Computed properties of SbB7P8 (P-6m2)

SbB7P8 was derived from AlB7N8 (P-6m2; itself made from BN by substitution) by replacing N by P, then replacing Al by Sb.

PBE+D3(BJ): plane-wave DFT (GPAW), gave the structure

Computing times, on virtual CPUs of a shared server
Method | k-points | One run
PBE+D3(BJ) (GPAW) | 5×5×5 | 2.2 min on 2 CPUs
One run is the wall time to compute the 16-atom cell from scratch, at fixed geometry with those k-points, plus any analysis of its bands, orbitals and charges, which differs between methods.

A machine-learned potential finds that this structure, once disturbed, distorts and gains at least 212 meV per atom. The density of states is a broadened average over interpolated bands, and can be 20% or more from the value at the Fermi level itself. The formation energy's elemental references include orthorhombic P.

data_SbB7P8
_symmetry_space_group_name_H-M 'P-6m2'
_symmetry_Int_Tables_number 187
_cell_length_a 6.664
_cell_length_b 6.664
_cell_length_c 6.639
_cell_angle_alpha 90
_cell_angle_beta 90
_cell_angle_gamma 120
loop_
_atom_site_label
_atom_site_fract_x
_atom_site_fract_y
_atom_site_fract_z
B1 0.1667 0.3333 0.5
B2 0.1627 0.3254 0
B3 0.6667 0.3333 0.5
P1 0 0 0
P2 0.3318 0.1659 0.5
P3 0.0608 0.5304 0
P4 0.3333 0.6667 0.5
Sb1 0.6667 0.3333 0

Property | PBE+D3(BJ)
Formation energy (eV/atom) | 0.349
Volume per atom (Å³) | 15.96
Density of states within 0.4 eV of E_F (states/eV per atom) | 0.20

It has no band gap in PBE+D3(BJ).

In PBE+D3(BJ) it is unstable against its elements.